Relaxed structures: Nb3WMo4

The amount of Ta in Nb3WMo4 was varied, by putting it in place of one Mo atom (8-fold site) in cells of 32, 16 and 8 atoms. In each cell the atoms and the lattice relaxed.

Nb3WMo4 (P4/mmm), relaxed in revTPSS (VASP):
{"group": "P4/mmm", "cell": {"a": 3.188, "c": 12.789}, "sites": [["Mo", "2h", 0.5, 0.5, 0.1264], ["Mo", "2h", 0.5, 0.5, 0.3784], ["Nb", "1a", 0, 0, 0], ["Nb", "2g", 0, 0, 0.2514], ["W", "1b", 0, 0, 0.5]]}

Nb3WMo4 (P4/mmm), relaxed in HSE12s (our DFT code):
{"group": "P4/mmm", "cell": {"a": 3.184, "c": 12.759}, "sites": [["Mo", "2h", 0.5, 0.5, 0.1264], ["Mo", "2h", 0.5, 0.5, 0.379], ["Nb", "1a", 0, 0, 0], ["Nb", "2g", 0, 0, 0.2514], ["W", "1b", 0, 0, 0.5]]}

Ta substituting for Mo (8-fold site) in Nb3WMo4 (P4/mmm), 6.25% Ta, relaxed in r2SCAN (our DFT code):
{"group": "I4mm", "cell": {"a": 6.413, "c": 25.709}, "sites": [["Mo", "2a", 0, 0, 0.0605], ["Mo", "2a", 0, 0, 0.187], ["Mo", "2a", 0, 0, 0.4393], ["Mo", "2a", 0, 0, 0.5605], ["Mo", "2a", 0, 0, 0.6865], ["Mo", "2a", 0, 0, 0.8132], ["Mo", "2a", 0, 0, 0.9397], ["Mo", "4b", 0, 0.5, 0.0605], ["Mo", "4b", 0, 0.5, 0.1863], ["Mo", "4b", 0, 0.5, 0.3132], ["Mo", "4b", 0, 0.5, 0.4399], ["Nb", "8c", 0.2479, 0.2479, 0.8765], ["Nb", "8c", 0.2479, 0.2479, 0.7493], ["Nb", "8c", 0.2498, 0.2498, 0.124], ["Ta", "2a", 0, 0, 0.3132], ["W", "8c", 0.2498, 0.2498, 0.5003]]}

Ta substituting for Mo (8-fold site) in Nb3WMo4 (P4/mmm), 6.25% Ta, relaxed in PBEsol (our DFT code):
{"group": "I4mm", "cell": {"a": 6.365, "c": 25.535}, "sites": [["Mo", "2a", 0, 0, 0.0607], ["Mo", "2a", 0, 0, 0.1869], ["Mo", "2a", 0, 0, 0.4392], ["Mo", "2a", 0, 0, 0.5607], ["Mo", "2a", 0, 0, 0.6866], ["Mo", "2a", 0, 0, 0.8131], ["Mo", "2a", 0, 0, 0.9395], ["Mo", "4b", 0, 0.5, 0.0607], ["Mo", "4b", 0, 0.5, 0.1864], ["Mo", "4b", 0, 0.5, 0.3132], ["Mo", "4b", 0, 0.5, 0.4396], ["Nb", "8c", 0.2481, 0.2481, 0.8764], ["Nb", "8c", 0.2481, 0.2481, 0.7493], ["Nb", "8c", 0.2498, 0.2498, 0.1241], ["Ta", "2a", 0, 0, 0.3131], ["W", "8c", 0.2499, 0.2499, 0.5003]]}

Ta substituting for Mo (8-fold site) in Nb3WMo4 (P4/mmm), 6.25% Ta, relaxed in HSE06 (our DFT code):
{"group": "I4mm", "cell": {"a": 6.386, "c": 25.595}, "sites": [["Mo", "2a", 0, 0, 0.0605], ["Mo", "2a", 0, 0, 0.1871], ["Mo", "2a", 0, 0, 0.4392], ["Mo", "2a", 0, 0, 0.5604], ["Mo", "2a", 0, 0, 0.6865], ["Mo", "2a", 0, 0, 0.8132], ["Mo", "2a", 0, 0, 0.9397], ["Mo", "4b", 0, 0.5, 0.0605], ["Mo", "4b", 0, 0.5, 0.1863], ["Mo", "4b", 0, 0.5, 0.3132], ["Mo", "4b", 0, 0.5, 0.4399], ["Nb", "8c", 0.2475, 0.2475, 0.8765], ["Nb", "8c", 0.2475, 0.2475, 0.7491], ["Nb", "8c", 0.2497, 0.2497, 0.1241], ["Ta", "2a", 0, 0, 0.3131], ["W", "8c", 0.2498, 0.2498, 0.5003]]}

Ta substituting for Mo (8-fold site) in Nb3WMo4 (P4/mmm), 6.25% Ta, relaxed in HSE12s (our DFT code):
{"group": "I4mm", "cell": {"a": 6.379, "c": 25.568}, "sites": [["Mo", "2a", 0, 0, 0.0605], ["Mo", "2a", 0, 0, 0.1872], ["Mo", "2a", 0, 0, 0.4393], ["Mo", "2a", 0, 0, 0.5604], ["Mo", "2a", 0, 0, 0.6865], ["Mo", "2a", 0, 0, 0.8132], ["Mo", "2a", 0, 0, 0.9397], ["Mo", "4b", 0, 0.5, 0.0605], ["Mo", "4b", 0, 0.5, 0.1863], ["Mo", "4b", 0, 0.5, 0.3133], ["Mo", "4b", 0, 0.5, 0.44], ["Nb", "8c", 0.2473, 0.2473, 0.8766], ["Nb", "8c", 0.2473, 0.2473, 0.7491], ["Nb", "8c", 0.2497, 0.2497, 0.1241], ["Ta", "2a", 0, 0, 0.3132], ["W", "8c", 0.2498, 0.2498, 0.5003]]}

Ta substituting for Mo (8-fold site) in Nb3WMo4 (P4/mmm), 12.5% Ta, relaxed in r2SCAN (our DFT code):
16
Lattice="-3.2065 3.2065 0 -3.2065 -3.2065 0 3.2065 0 12.8958" pbc="T T T"
Ta -1.603 -1.603 1.627
Mo -1.603 1.603 1.631
Nb -3.207 0 3.284
Nb 0 0 3.284
Mo -1.603 -1.603 4.887
Mo -1.603 1.603 4.91
W -3.207 0 6.461
W 0 0 6.461
Mo -1.603 -1.603 7.999
Mo -1.603 1.603 8.017
Nb -3.207 0 9.642
Nb 0 0 9.642
Mo -1.603 -1.603 11.239
Mo -1.603 1.603 11.266
Nb -3.207 0 12.856
Nb 0 0 12.856

Ta substituting for Mo (8-fold site) in Nb3WMo4 (P4/mmm), 12.5% Ta, relaxed in PBEsol (our DFT code):
16
Lattice="-3.1836 3.1836 0 -3.1836 -3.1836 0 3.1836 0 12.8066" pbc="T T T"
Ta -1.592 -1.592 1.615
Mo -1.592 1.592 1.618
Nb -3.184 0 3.258
Nb 0 0 3.258
Mo -1.592 -1.592 4.851
Mo -1.592 1.592 4.868
W -3.184 0 6.416
W 0 0 6.416
Mo -1.592 -1.592 7.951
Mo -1.592 1.592 7.966
Nb -3.184 0 9.577
Nb 0 0 9.577
Mo -1.592 -1.592 11.166
Mo -1.592 1.592 11.186
Nb -3.184 0 12.769
Nb 0 0 12.769

Ta substituting for Mo (8-fold site) in Nb3WMo4 (P4/mmm), 12.5% Ta, relaxed in HSE06 (our DFT code):
16
Lattice="-3.1934 3.1934 0 -3.1934 -3.1934 0 3.1934 0 12.8418" pbc="T T T"
Ta -1.597 -1.597 1.619
Mo -1.597 1.597 1.626
Nb -3.193 0 3.275
Nb 0 0 3.275
Mo -1.597 -1.597 4.863
Mo -1.597 1.597 4.892
W -3.193 0 6.436
W 0 0 6.436
Mo -1.597 -1.597 7.962
Mo -1.597 1.597 7.986
Nb -3.193 0 9.602
Nb 0 0 9.602
Mo -1.597 -1.597 11.188
Mo -1.597 1.597 11.224
Nb -3.193 0 12.795
Nb 0 0 12.795

Ta substituting for Mo (8-fold site) in Nb3WMo4 (P4/mmm), 12.5% Ta, relaxed in HSE12s (our DFT code):
16
Lattice="-3.1899 3.1899 0 -3.1899 -3.1899 0 3.1899 0 12.8319" pbc="T T T"
Ta -1.595 -1.595 1.618
Mo -1.595 1.595 1.625
Nb -3.19 0 3.275
Nb 0 0 3.275
Mo -1.595 -1.595 4.861
Mo -1.595 1.595 4.891
W -3.19 0 6.432
W 0 0 6.432
Mo -1.595 -1.595 7.954
Mo -1.595 1.595 7.978
Nb -3.19 0 9.594
Nb 0 0 9.594
Mo -1.595 -1.595 11.177
Mo -1.595 1.595 11.215
Nb -3.19 0 12.782
Nb 0 0 12.782

Ta substituting for Mo (8-fold site) in Nb3WMo4 (P4/mmm), 25% Ta, relaxed in r2SCAN (our DFT code):
8
Lattice="3.2101 0 0 0 3.2101 0 0 0 12.9972" pbc="T T T"
Ta 1.605 1.605 1.642
Nb 0 0 3.363
Mo 1.605 1.605 4.958
W 0 0 6.53
Mo 1.605 1.605 8.068
Nb 0 0 9.701
Mo 1.605 1.605 11.321
Nb 0 0 12.904

Ta substituting for Mo (8-fold site) in Nb3WMo4 (P4/mmm), 25% Ta, relaxed in PBEsol (our DFT code):
8
Lattice="3.1878 0 0 0 3.1878 0 0 0 12.896" pbc="T T T"
Ta 1.594 1.594 1.627
Nb 0 0 3.328
Mo 1.594 1.594 4.914
W 0 0 6.478
Mo 1.594 1.594 8.012
Nb 0 0 9.628
Mo 1.594 1.594 11.234
Nb 0 0 12.811

Ta substituting for Mo (8-fold site) in Nb3WMo4 (P4/mmm), 25% Ta, relaxed in LDA (VASP):
8
Lattice="3.1701 0 0 0 3.1701 0 0 0 12.8185" pbc="T T T"
Ta 1.585 1.585 1.616
Nb 0 0 3.3
Mo 1.585 1.585 4.879
W 0 0 6.437
Mo 1.585 1.585 7.967
Nb 0 0 9.574
Mo 1.585 1.585 11.169
Nb 0 0 12.74

Ta substituting for Mo (8-fold site) in Nb3WMo4 (P4/mmm), 25% Ta, relaxed in HSE06 (our DFT code):
8
Lattice="3.1969 0 0 0 3.1969 0 0 0 12.9708" pbc="T T T"
Ta 1.598 1.598 1.64
Nb 0 0 3.373
Mo 1.598 1.598 4.951
W 0 0 6.522
Mo 1.598 1.598 8.051
Nb 0 0 9.679
Mo 1.598 1.598 11.293
Nb 0 0 12.86

Ta substituting for Mo (8-fold site) in Nb3WMo4 (P4/mmm), 25% Ta, relaxed in HSE12s (our DFT code):
8
Lattice="3.1934 0 0 0 3.1934 0 0 0 12.9702" pbc="T T T"
Ta 1.597 1.597 1.641
Nb 0 0 3.381
Mo 1.597 1.597 4.954
W 0 0 6.524
Mo 1.597 1.597 8.048
Nb 0 0 9.677
Mo 1.597 1.597 11.289
Nb 0 0 12.851
